Relaxed structures: CaZnSi2O6

In CaZnSi2O6, one Si atom in 8 was replaced by B, In or Sb. All runs used one cell of 40 atoms, in which the atoms and the lattice relaxed.

CaZnSi2O6 (C2/c), relaxed in HSE06:
{"group": "C2/c", "cell": {"a": 9.854, "b": 9.003, "c": 5.275, "beta": 106.37}, "sites": [["Ca", "4e", 0, 0.203, 0.75], ["O", "8f", 0.1166, 0.411, 0.6439], ["O", "8f", 0.1389, 0.2472, 0.1783], ["O", "8f", 0.1511, 0.0162, 0.5005], ["Si", "8f", 0.2136, 0.092, 0.2683], ["Zn", "4e", 0, 0.4047, 0.25]]}

B substituting for Si in CaZnSi2O6 (C2/c), 1 in 8, spin-polarized, relaxed in HSE06:
40
Lattice="3.4787 -4.5333 5.0024 3.414 4.5055 5.0218 -6.3127 -4.4633 5.0024" pbc="T T T"
O 0.774 -0.154 2.6
Ca -0.929 -1.736 3.71
B 1.06 0.641 3.895
O 2.347 -2.331 4.174
O 2.423 0.719 4.239
O -2.381 -3.599 4.302
O 0.13 0.127 4.929
O -4.859 -4.306 5.022
O -0.36 -2.18 5.915
Si 1.05 -5.392 6.125
Zn 3.019 0.843 6.223
Zn -1.826 -3.565 6.285
Ca 3.123 -2.748 6.321
Si 0.282 -0.78 6.317
Si -4.629 -5.275 6.391
O -3.326 -2.172 6.642
O 1.581 2.271 6.661
O -3.064 -5.276 6.762
O 1.816 -0.817 6.818
O 1.276 -4.347 7.428
O -0.665 -0.06 7.494
O -1.212 -3.648 8.239
O 3.649 0.756 8.239
O -1.072 -6.744 8.403
Si 0.344 -3.666 8.624
O 4.045 -2.522 8.589
Si 5.194 0.791 8.672
Zn -2.569 -5.332 8.766
Ca -2.601 -1.82 8.803
Zn 2.215 -0.672 8.801
Si -0.509 0.908 8.863
O 1.019 -2.296 9.074
O 0.564 -4.644 9.972
O 5.443 -0.255 9.961
O 2.93 -0.822 10.69
O -1.952 -5.28 10.752
O -1.82 -2.171 10.943
Si -0.4 -5.3 11.149
Ca 1.64 -2.672 11.269
O -0.152 -4.293 12.474

B substituting for Si in CaZnSi2O6 (C2/c), 1 in 8, spin-polarized, relaxed in PBEsol:
40
Lattice="3.4113 -4.4487 5.0116 3.4304 4.4619 5.0103 -6.3021 -4.4698 5.0077" pbc="T T T"
O 0.701 -0.16 2.607
Ca -0.989 -1.725 3.744
B 0.952 0.715 3.883
O 2.313 -2.241 4.206
O 2.356 0.771 4.219
O -2.349 -3.633 4.294
O 0.073 0.144 4.958
O -4.878 -4.277 5.05
O -0.338 -2.222 5.904
Si 1.009 -5.308 6.138
Zn 3.001 0.852 6.227
Zn -1.819 -3.59 6.265
Ca 3.156 -2.711 6.34
Si 0.288 -0.807 6.318
Si -4.658 -5.28 6.413
O -3.315 -2.231 6.61
O 1.573 2.206 6.678
O -3.085 -5.281 6.798
O 1.836 -0.822 6.809
O 1.256 -4.257 7.436
O -0.685 -0.123 7.507
O -1.273 -3.628 8.244
O 3.626 0.773 8.236
O -1.096 -6.649 8.408
Si 0.295 -3.603 8.628
O 3.955 -2.384 8.568
Si 5.176 0.833 8.673
Zn -2.595 -5.298 8.769
Ca -2.627 -1.814 8.783
Zn 2.326 -0.786 8.775
Si -0.475 0.852 8.871
O 0.925 -2.213 9.11
O 0.557 -4.612 9.96
O 5.437 -0.231 9.96
O -1.992 -5.213 10.725
O 2.888 -0.776 10.712
O -1.826 -2.218 10.91
Si -0.429 -5.252 11.136
Ca 1.674 -2.678 11.25
O -0.152 -4.253 12.472

B substituting for Si in CaZnSi2O6 (C2/c), 1 in 8, spin-polarized, relaxed in r2SCAN:
40
Lattice="3.437 -4.4841 5.0114 3.421 4.4782 5.0169 -6.2844 -4.4669 4.9971" pbc="T T T"
O 0.72 -0.171 2.609
Ca -0.968 -1.729 3.733
B 0.98 0.68 3.896
O 2.327 -2.274 4.188
O 2.367 0.769 4.223
O -2.358 -3.622 4.296
O -4.855 -4.288 5.041
O 0.092 0.13 4.961
O -0.332 -2.217 5.917
Si 1.033 -5.341 6.13
Zn 3.012 0.851 6.228
Zn -1.809 -3.59 6.27
Ca 3.154 -2.728 6.331
Si 0.29 -0.808 6.324
Si -4.632 -5.28 6.402
O -3.304 -2.2 6.606
O 1.576 2.231 6.66
O -3.066 -5.278 6.779
O 1.831 -0.817 6.811
O 1.27 -4.3 7.431
O -0.668 -0.117 7.514
O -1.232 -3.646 8.241
O 3.641 0.764 8.242
O -1.069 -6.698 8.404
Si 0.328 -3.633 8.623
O 4.011 -2.447 8.586
Si 5.184 0.818 8.678
Zn -2.555 -5.313 8.755
Ca -2.581 -1.798 8.775
Zn 2.281 -0.726 8.785
Si -0.481 0.868 8.868
O 0.978 -2.251 9.081
O 0.571 -4.623 9.96
O 5.439 -0.238 9.962
O -1.955 -5.226 10.725
O 2.914 -0.79 10.702
O -1.806 -2.199 10.919
Si -0.402 -5.267 11.138
Ca 1.684 -2.686 11.248
O -0.137 -4.266 12.467

In substituting for Si in CaZnSi2O6 (C2/c), 1 in 8, spin-polarized, relaxed in HSE06:
40
Lattice="3.5544 -4.563 5.1089 3.5634 4.495 5.0432 -6.6342 -4.5726 5.1602" pbc="T T T"
O 0.732 -0.117 2.5
Ca -1.123 -1.825 3.817
O 2.457 -2.28 4.159
O -2.568 -3.691 4.339
In 1.146 0.939 4.339
O 3.1 0.749 4.441
O -5.07 -4.321 5.221
O -0.382 0.067 5.344
O -0.455 -2.385 5.995
Si 0.896 -5.41 6.184
Ca 3.103 -2.772 6.333
Zn 3.585 0.849 6.296
O 1.532 2.18 6.254
Zn -1.941 -3.723 6.418
Si 0.068 -0.977 6.541
Si -4.839 -5.298 6.591
O -3.344 -2.277 6.852
O 1.647 -0.912 6.872
O -3.26 -5.282 6.969
O 1.185 -4.694 7.676
O -0.808 -0.433 7.861
O 3.796 0.902 8.243
O -1.216 -3.811 8.364
O -1.213 -6.95 8.515
O 3.746 -2.024 8.464
Si 0.3 -3.883 8.835
Zn 2.152 -0.784 8.832
Si 5.334 0.853 8.758
Ca -2.422 -1.929 8.946
Zn -2.625 -5.488 8.961
Si -0.586 0.756 9.021
O 1.056 -2.524 9.206
O 0.395 -4.789 10.245
O 5.405 -0.068 10.153
O 2.899 -0.871 10.823
O -2.033 -5.585 11.069
O -1.691 -2.262 11.11
Ca 1.527 -2.765 11.435
Si -0.479 -5.499 11.469
O -0.334 -4.476 12.795

In substituting for Si in CaZnSi2O6 (C2/c), 1 in 8, spin-polarized, relaxed in PBEsol:
40
Lattice="3.5011 -4.5017 5.1075 3.5318 4.4535 5.0435 -6.5311 -4.5359 5.1341" pbc="T T T"
O 0.627 -0.21 2.502
Ca -1.09 -1.762 3.825
O 2.429 -2.234 4.179
In 1.039 1.027 4.223
O -2.472 -3.703 4.351
O 3.002 0.745 4.441
O -5.019 -4.291 5.223
O -0.385 0.098 5.353
O -0.353 -2.384 5.989
Si 0.946 -5.353 6.188
Zn 3.359 0.836 6.336
Zn -1.886 -3.69 6.387
Ca 3.076 -2.728 6.368
O 1.591 2.131 6.363
Si 0.117 -0.944 6.538
Si -4.802 -5.313 6.574
O -3.303 -2.301 6.811
O 1.706 -0.816 6.876
O -3.217 -5.267 6.981
O 1.217 -4.548 7.641
O -0.796 -0.436 7.855
O -1.244 -3.771 8.328
O 3.814 -1.876 8.347
O 3.738 0.927 8.253
O -1.152 -6.844 8.509
Si 5.287 0.85 8.744
Si 0.284 -3.795 8.811
Zn 2.264 -0.83 8.84
Zn -2.582 -5.426 8.947
Ca -2.444 -1.881 8.929
Si -0.534 0.735 9.031
O 0.975 -2.415 9.24
O 5.435 -0.114 10.118
O 0.43 -4.771 10.179
O 2.901 -0.885 10.822
O -2.028 -5.497 10.965
O -1.662 -2.323 11.056
Si -0.474 -5.445 11.413
Ca 1.505 -2.777 11.442
O -0.265 -4.4 12.721

In substituting for Si in CaZnSi2O6 (C2/c), 1 in 8, spin-polarized, relaxed in r2SCAN:
40
Lattice="3.5122 -4.5181 5.1049 3.5383 4.4731 5.0471 -6.5351 -4.5472 5.1245" pbc="T T T"
O 0.656 -0.183 2.5
Ca -1.094 -1.778 3.81
O 2.434 -2.255 4.161
O -2.487 -3.716 4.339
In 1.064 1.003 4.253
O 3.018 0.748 4.436
O -5.012 -4.296 5.211
O -0.378 0.094 5.362
O -0.363 -2.379 5.991
Si 0.951 -5.37 6.177
Zn 3.405 0.846 6.325
O 1.589 2.159 6.347
Zn -1.891 -3.698 6.391
Ca 3.065 -2.745 6.358
Si 0.109 -0.949 6.541
Si -4.79 -5.307 6.561
O -3.295 -2.285 6.799
O 1.689 -0.834 6.881
O -3.213 -5.262 6.959
O 1.213 -4.57 7.625
O -0.787 -0.435 7.857
O -1.216 -3.776 8.324
O 3.756 0.915 8.26
O 3.805 -1.897 8.384
O -1.142 -6.877 8.499
Si 5.3 0.853 8.743
Si 0.302 -3.812 8.8
Zn 2.257 -0.8 8.834
Zn -2.578 -5.436 8.941
Ca -2.436 -1.885 8.93
Si -0.534 0.743 9.02
O 1.018 -2.445 9.212
O 5.437 -0.107 10.114
O 0.426 -4.772 10.173
O 2.924 -0.876 10.795
O -2.011 -5.527 10.985
O -1.651 -2.293 11.069
Si -0.46 -5.455 11.406
Ca 1.498 -2.775 11.441
O -0.269 -4.415 12.714

Sb substituting for Si in CaZnSi2O6 (C2/c), 1 in 8, spin-polarized, relaxed in HSE06:
40
Lattice="3.3885 -4.5209 5.0785 3.5971 4.5227 4.9363 -6.9382 -4.7511 5.3557" pbc="T T T"
O 0.809 -0.012 2.4
Ca -1.491 -2.068 3.924
O 2.439 -2.261 4.144
Sb 1.047 0.878 4.269
O 2.997 0.938 4.259
O -2.773 -3.937 4.449
O 1.617 -4.453 5.218
O -5.306 -4.468 5.326
O -0.564 -0.007 5.352
O -0.73 -2.471 6.049
Si 0.683 -5.382 6.234
Zn 3.54 1.079 6.182
O 1.541 2.179 6.203
Ca 3.112 -2.614 6.322
Zn -2.185 -3.869 6.491
Si -0.137 -1.083 6.558
Si -5.099 -5.439 6.687
O -3.621 -2.425 6.844
O 1.431 -1.058 6.91
O -3.539 -5.457 7.102
O 0.879 -4.771 7.792
O -1.049 -0.487 7.834
O 3.742 1.066 8.13
O -1.562 -3.926 8.441
O 3.698 -2.106 8.509
O -1.491 -7.013 8.655
Si 5.243 0.928 8.704
Si -0.044 -3.959 8.926
Ca -2.708 -1.98 8.93
Zn 1.974 -1.106 8.856
Si -0.755 0.626 9.046
Zn -2.961 -5.594 9.077
O 0.641 -2.571 9.298
O 0.036 -4.823 10.364
O 2.707 -0.913 10.817
O -2.44 -5.547 11.103
O -2.007 -2.343 11.112
Si -0.89 -5.555 11.54
Ca 1.318 -2.841 11.458
O -0.752 -4.667 12.961

Sb substituting for Si in CaZnSi2O6 (C2/c), 1 in 8, spin-polarized, relaxed in PBEsol:
40
Lattice="3.3998 -4.4879 5.0834 3.5721 4.4846 4.9614 -6.8269 -4.6775 5.306" pbc="T T T"
O 0.736 -0.059 2.421
Ca -1.417 -1.994 3.927
O 2.401 -2.199 4.146
Sb 1.028 0.917 4.259
O 2.992 0.887 4.287
O -2.69 -3.861 4.431
O 1.697 -4.442 5.198
O -5.254 -4.396 5.3
O -0.558 -0.021 5.335
O -0.619 -2.485 6.036
Si 0.742 -5.341 6.233
Zn 3.479 1.017 6.221
Ca 3.096 -2.616 6.317
O 1.561 2.141 6.259
Zn -2.117 -3.821 6.472
Si -0.073 -1.069 6.558
Si -5.023 -5.388 6.66
O -3.543 -2.402 6.843
O 1.508 -0.982 6.888
O -3.452 -5.381 7.068
O 0.97 -4.687 7.77
O -1.001 -0.483 7.837
O 3.699 1.005 8.167
O -1.5 -3.857 8.42
O 3.764 -1.999 8.445
O -1.408 -6.915 8.609
Si 5.226 0.92 8.714
Zn 2.061 -1.014 8.838
Si 0.029 -3.878 8.901
Ca -2.654 -1.931 8.93
Zn -2.867 -5.527 9.043
Si -0.705 0.652 9.042
O 0.719 -2.485 9.287
O 0.134 -4.776 10.326
O 2.736 -0.918 10.827
O -2.359 -5.497 11.07
O -1.922 -2.348 11.094
Si -0.802 -5.496 11.512
Ca 1.34 -2.808 11.455
O -0.626 -4.564 12.911

Sb substituting for Si in CaZnSi2O6 (C2/c), 1 in 8, spin-polarized, relaxed in r2SCAN:
40
Lattice="3.4004 -4.4861 5.083 3.5561 4.4977 4.9851 -6.7785 -4.6577 5.2883" pbc="T T T"
O 0.733 -0.087 2.412
Ca -1.407 -1.977 3.902
O 2.381 -2.215 4.127
Sb 1.021 0.86 4.207
O 2.965 0.909 4.282
O -2.666 -3.858 4.435
O 1.73 -4.475 5.179
O -5.207 -4.401 5.281
O -0.552 0.014 5.344
O -0.595 -2.442 6.047
Si 0.794 -5.337 6.259
Ca 3.067 -2.613 6.31
Zn 3.412 1.028 6.25
O 1.611 2.191 6.387
Zn -2.078 -3.8 6.464
Si -4.982 -5.391 6.629
Si -0.06 -1.03 6.562
O -3.52 -2.364 6.818
O 1.513 -0.941 6.895
O -3.427 -5.362 7.059
O 1 -4.609 7.762
O -0.973 -0.436 7.837
O 3.685 0.964 8.209
O -1.464 -3.834 8.412
O 3.752 -2.05 8.456
O -1.368 -6.903 8.62
Si 5.212 0.908 8.731
Si 0.056 -3.836 8.901
Ca -2.634 -1.897 8.925
Zn 2.101 -0.969 8.855
Zn -2.815 -5.49 9.034
Si -0.683 0.675 9.056
O 0.725 -2.443 9.294
O 0.145 -4.743 10.313
O 2.785 -0.897 10.853
O -2.329 -5.462 11.062
O -1.908 -2.33 11.11
Si -0.778 -5.462 11.499
Ca 1.364 -2.78 11.47
O -0.605 -4.535 12.895
